Ag5Al2 (C2/c)

The starting structure is a calculated one from the Alexandria database (agm003288402).

Method
We optimised the atoms and lattice with plane-wave r2SCAN in VASP, keeping the symmetry. For comparison we relaxed it with PBEsol (GPAW) and the machine-learned potential PET-OMAD-S.

Computing times, on virtual CPUs of a shared AMD EPYC server
Method | k-points | One run
r2SCAN (VASP) | 7×7×4 | not given
r2SCAN (GPAW) | 7×7×4 | 13 min on 8 CPUs
PBEsol (GPAW) | 7×7×4 | 5.5 min on 8 CPUs
v2-sregTM (VASP) | 7×7×4 | not given
PET-OMAD-S | n/a | under 1 s on 1 CPU
One run is the wall time to compute the 14-atom cell from scratch, at fixed geometry with those k-points, plus any analysis of its bands, orbitals and charges, which differs between methods.

The density of states is a broadened average over interpolated bands, and can be 20% or more from the value at the Fermi level itself.

Properties
Formation energy (eV/atom): r2SCAN gives −0.049, PBEsol gives −0.105, PET-OMAD-S gives −0.097
Volume per atom (Å³): r2SCAN gives 16.60, PBEsol gives 16.21, PET-OMAD-S gives 16.16
Bulk modulus (GPa): PET-OMAD-S gives 109
Density of states within 0.4 eV of E_F (states/eV per atom): r2SCAN gives 0.26, PBEsol gives 0.27

It has no band gap in r2SCAN, and the states at the Fermi level are mainly Ag d and Ag p.

Stability
At 0 K, PET-OMAD-S finds no imaginary vibration in a supercell of 56 atoms.

Structure
Monoclinic, C2/c (No. 15), with a = 12.705 Å, b = 4.973 Å, c = 7.377 Å, β = 94.3°
Al 8f (0.0750, 0.670, 0.106)
Ag 4e (0, 0.184, 1/4), 8f (0.3654, 0.325, 0.040), 8f (0.2164, 0.334, 0.322)